Computed properties of Sc7BN8 (Cmmm)

This crystal was derived from Sc7AlN8 (Cmmm; itself made from ScN by substitution) by replacing Al by B.

How was it computed?
LDA: plane-wave DFT (VASP), gave the structure
PET-OMAD-S: machine-learned potential, relaxed for itself

Computing times, on virtual CPUs of a shared server
Method | k-points | One run
LDA (VASP) | 5×5×9 | 3.3 min on 6 CPUs
PET-OMAD-S | n/a | under 1 s on 1 CPU
One run is the wall time to compute the 16-atom cell from scratch, at fixed geometry with those k-points, plus any analysis of its bands, orbitals and charges, which differs between methods.

A machine-learned potential finds that this structure, once disturbed, distorts and gains at least 251 meV per atom.

Where are the atoms?
data_Sc7BN8
_symmetry_space_group_name_H-M 'Cmmm'
_symmetry_Int_Tables_number 65
_cell_length_a 6.131
_cell_length_b 17.705
_cell_length_c 3.059
_cell_angle_alpha 90
_cell_angle_beta 90
_cell_angle_gamma 90
loop_
_atom_site_label
_atom_site_fract_x
_atom_site_fract_y
_atom_site_fract_z
N1 0.25 0.25 0
N2 0 0.379 0.5
N3 0.213 0 0
N4 0 0.125 0.5
B1 0 0 0.5
Sc1 0.2434 0.1227 0
Sc2 0 0.2502 0.5
Sc3 0 0.5 0.5

Sc has 6 N at 2.14 to 2.33 Å; B has 6 N at 2.01 to 2.21 Å.

What does the calculation predict?
Formation energy (eV/atom): LDA gives −1.789, PET-OMAD-S gives −1.584
Volume per atom (Å³): LDA gives 10.38, PET-OMAD-S gives 10.57

It has no band gap in LDA.

What is known of its stability?
At 0 K, PET-OMAD-S finds it unstable, with imaginary vibration at the zone centre (down to 590i cm⁻¹).